Relaxed structures: Ge2Si3

In Ge2Si3, one Si atom in 24 (next to 1 Ge and 3 Si) was replaced by B or Ga. All runs used one cell of 40 atoms, in which the atoms and the lattice relaxed.

Ge2Si3 (I41), relaxed in r2SCAN:
{"group": "I4_1", "cell": {"a": 8.739, "c": 5.528}, "sites": [["Ge", "8b", 0.0949, 0.8011, 0.4002], ["Si", "4a", 0, 0, 0.6584], ["Si", "8b", 0.1035, 0.3007, 0.1456]]}

Ge2Si3 (I41), relaxed in PBEsol:
{"group": "I4_1", "cell": {"a": 8.728, "c": 5.521}, "sites": [["Ge", "8b", 0.0946, 0.8011, 0.4002], ["Si", "4a", 0, 0, 0.659], ["Si", "8b", 0.1037, 0.3007, 0.1453]]}

Ge2Si3 (I41), relaxed in HSE06:
{"group": "I4_1", "cell": {"a": 8.743, "c": 5.53}, "sites": [["Ge", "8b", 0.0946, 0.8011, 0.4002], ["Si", "4a", 0, 0, 0.6589], ["Si", "8b", 0.1037, 0.3008, 0.1453]]}

B substituting for Si (next to 1 Ge and 3 Si) in Ge2Si3 (I41), 1 in 24, relaxed in r2SCAN:
40
Lattice="-8.6792 0.0015 -5.483 0.0002 -8.6713 -5.4809 0.0005 -8.6737 5.4847" pbc="T T T"
Ge -7.826 -10.356 -8.825
Ge -6.941 -12.156 -7.425
Si -5.233 -6.941 -7.437
Si -6.949 -7.775 -6.054
Si -8.624 -13.04 -5.968
Ge -5.139 -11.277 -6.033
Ge -3.52 -6.042 -6.025
Si -7.683 -14.92 -4.846
Si -7.783 -6.058 -4.669
Si -4.327 -13.029 -4.621
Ge -6.066 -9.501 -4.642
Ge -2.642 -7.838 -4.622
Si -4.369 -4.328 -4.589
Si -6.094 -13.947 -3.371
Si -2.609 -12.11 -3.312
Ge -0.773 -6.942 -3.346
Si -6.066 -5.281 -3.258
Si -2.609 -3.439 -3.313
Ge -7.863 -10.344 -3.226
Si -4.384 -8.647 -3.182
Si -3.426 -1.695 -1.962
Ge -1.706 -13.819 -1.904
Ge -6.964 -12.213 -1.948
Si -3.462 -10.412 -1.927
Si -0.004 -8.673 -1.885
Ge -1.739 -5.192 -1.937
Si -5.431 -7.041 -1.78
Si -8.494 -8.566 -1.71
Si -1.722 -9.59 -0.565
B -6.958 -7.764 -0.581
Ge -3.55 -6.116 -0.566
Si -1.693 -0.839 -0.585
Ge -5.217 -11.258 -0.528
Si -0.019 -4.342 -0.509
Ge -6.16 -9.314 0.665
Si -0.864 -11.293 0.825
Si -0.907 -2.589 0.788
Ge -2.585 -7.859 0.853
Si -4.385 -8.677 2.186
Ge -0.783 -6.974 2.25

B substituting for Si (next to 1 Ge and 3 Si) in Ge2Si3 (I41), 1 in 24, relaxed in PBEsol:
40
Lattice="-8.6652 0.0015 -5.4748 0.0004 -8.6589 -5.473 0.0006 -8.661 5.4763" pbc="T T T"
Ge -7.813 -10.338 -8.815
Ge -6.929 -12.139 -7.417
Si -5.225 -6.93 -7.429
Si -8.604 -13.022 -5.953
Ge -5.126 -11.262 -6.024
Si -6.938 -7.762 -6.046
Ge -3.515 -6.03 -6.016
Si -7.664 -14.906 -4.849
Si -7.768 -6.049 -4.663
Si -4.318 -13.015 -4.613
Ge -6.056 -9.486 -4.634
Ge -2.64 -7.827 -4.612
Si -4.365 -4.321 -4.578
Si -6.088 -13.931 -3.372
Si -2.604 -12.091 -3.309
Ge -0.765 -6.929 -3.345
Si -6.054 -5.28 -3.25
Si -2.604 -3.432 -3.31
Ge -7.856 -10.323 -3.217
Si -4.379 -8.632 -3.17
Si -3.418 -1.689 -1.963
Ge -1.698 -13.795 -1.901
Ge -6.956 -12.199 -1.95
Si -3.458 -10.399 -1.924
Si -0.006 -8.659 -1.88
Ge -1.736 -5.185 -1.936
Si -5.432 -7.035 -1.771
Si -8.474 -8.549 -1.697
Si -1.72 -9.581 -0.566
B -6.946 -7.755 -0.579
Ge -3.546 -6.112 -0.569
Si -1.69 -0.832 -0.588
Ge -5.213 -11.242 -0.524
Si -0.021 -4.335 -0.505
Ge -6.154 -9.292 0.656
Si -0.86 -11.278 0.823
Si -0.909 -2.581 0.783
Ge -2.579 -7.851 0.854
Si -4.384 -8.666 2.181
Ge -0.777 -6.967 2.25

Ga substituting for Si (next to 1 Ge and 3 Si) in Ge2Si3 (I41), 1 in 24, relaxed in r2SCAN:
40
Lattice="-8.7494 -0.0005 -5.5292 0.0003 -8.7579 -5.5305 0 -8.7566 5.5284" pbc="T T T"
Ge -7.899 -10.511 -8.836
Ge -7.021 -12.328 -7.454
Si -5.282 -7.015 -7.493
Si -8.746 -8.76 -7.423
Ge -5.219 -11.4 -6.079
Si -7.006 -7.853 -6.106
Ge -3.54 -6.135 -6.083
Si -8.735 -4.375 -6.031
Si -7.853 -14.86 -4.705
Ge -6.115 -9.587 -4.696
Ge -2.611 -7.94 -4.714
Si -7.845 -6.129 -4.721
Si -4.367 -4.383 -4.667
Si -4.383 -13.136 -4.649
Si -6.106 -5.283 -3.351
Si -6.131 -14.03 -3.328
Si -2.63 -12.232 -3.341
Ge -7.931 -10.505 -3.327
Si -4.36 -8.744 -3.285
Ge -0.831 -7.005 -3.308
Si -2.631 -3.475 -3.341
Si -3.469 -10.494 -1.967
Si -5.259 -7.003 -1.985
Ge -1.74 -13.978 -1.941
Ge -6.993 -12.283 -1.921
Ge -1.734 -5.203 -1.922
Si -3.477 -1.756 -1.949
Si -1.749 -9.65 -0.58
Ga -7.011 -7.837 -0.586
Ge -3.553 -6.107 -0.564
Si -1.737 -0.926 -0.59
Si -0.016 -13.142 -0.492
Ge -5.19 -11.379 -0.535
Si -0.916 -11.385 0.79
Ge -6.112 -9.587 0.838
Ge -2.658 -7.916 0.818
Si -0.894 -2.635 0.813
Ge -0.842 -7.032 2.202
Si -4.375 -8.771 2.266
Si -0.016 -8.773 3.621

Ga substituting for Si (next to 1 Ge and 3 Si) in Ge2Si3 (I41), 1 in 24, relaxed in PBEsol:
40
Lattice="-8.7389 -0.001 -5.5218 0 -8.746 -5.5234 -0.0005 -8.7445 5.521" pbc="T T T"
Ge -7.89 -10.497 -8.823
Si -5.277 -7.005 -7.485
Ge -7.015 -12.317 -7.443
Si -8.736 -8.749 -7.41
Ge -5.213 -11.386 -6.071
Si -6.997 -7.841 -6.1
Ge -3.538 -6.128 -6.075
Si -8.723 -4.369 -6.02
Si -7.842 -14.841 -4.699
Ge -6.107 -9.572 -4.69
Ge -2.605 -7.933 -4.71
Si -7.835 -6.122 -4.716
Si -4.361 -4.377 -4.659
Si -4.379 -13.118 -4.639
Si -6.125 -14.011 -3.323
Si -2.627 -12.214 -3.339
Ge -7.925 -10.492 -3.324
Si -4.354 -8.732 -3.28
Ge -0.829 -6.996 -3.302
Si -6.099 -5.277 -3.35
Si -2.627 -3.469 -3.338
Si -3.463 -10.48 -1.967
Si -5.255 -6.994 -1.985
Ge -1.738 -13.959 -1.94
Ge -6.984 -12.266 -1.917
Ge -1.731 -5.193 -1.918
Si -3.472 -1.756 -1.947
Si -1.749 -9.636 -0.582
Ga -7.003 -7.824 -0.589
Ge -3.552 -6.095 -0.565
Si -1.734 -0.929 -0.592
Si -0.019 -13.126 -0.488
Ge -5.18 -11.361 -0.533
Si -0.919 -11.369 0.786
Ge -6.106 -9.568 0.837
Ge -2.658 -7.905 0.816
Si -0.894 -2.631 0.812
Ge -0.841 -7.025 2.198
Si -4.37 -8.76 2.268
Si -0.016 -8.762 3.619

Ga substituting for Si (next to 1 Ge and 3 Si) in Ge2Si3 (I41), 1 in 24, relaxed in HSE06:
40
Lattice="-8.7443 -0.0024 -5.546 0.0005 -8.7524 -5.5507 -0.0027 -8.7497 5.5464" pbc="T T T"
Ge -7.898 -10.507 -8.862
Ge -7.018 -12.327 -7.478
Si -5.281 -7.01 -7.518
Si -8.743 -8.756 -7.442
Ge -5.215 -11.395 -6.101
Si -7.002 -7.847 -6.128
Ge -3.539 -6.13 -6.104
Si -8.731 -4.371 -6.047
Si -7.85 -14.849 -4.713
Si -4.383 -13.129 -4.661
Ge -6.112 -9.58 -4.713
Ge -2.607 -7.937 -4.733
Si -7.839 -6.126 -4.738
Si -4.363 -4.378 -4.682
Si -2.63 -12.222 -3.356
Si -6.101 -5.28 -3.367
Si -2.629 -3.47 -3.354
Si -6.13 -14.02 -3.337
Ge -7.931 -10.501 -3.342
Si -4.355 -8.738 -3.299
Ge -0.831 -7 -3.317
Ge -1.739 -13.969 -1.951
Si -3.467 -10.487 -1.977
Si -5.255 -6.998 -2
Si -3.472 -1.758 -1.954
Ge -6.993 -12.275 -1.925
Ge -1.735 -5.196 -1.926
Si -1.751 -9.646 -0.585
Ga -7.008 -7.83 -0.591
Ge -3.555 -6.101 -0.566
Si -1.736 -0.928 -0.594
Si -0.018 -13.135 -0.493
Ge -5.187 -11.369 -0.538
Si -0.92 -11.38 0.788
Ge -2.661 -7.914 0.82
Si -0.897 -2.633 0.816
Ge -6.109 -9.583 0.85
Ge -0.842 -7.027 2.206
Si -4.374 -8.765 2.28
Si -0.023 -8.772 3.629
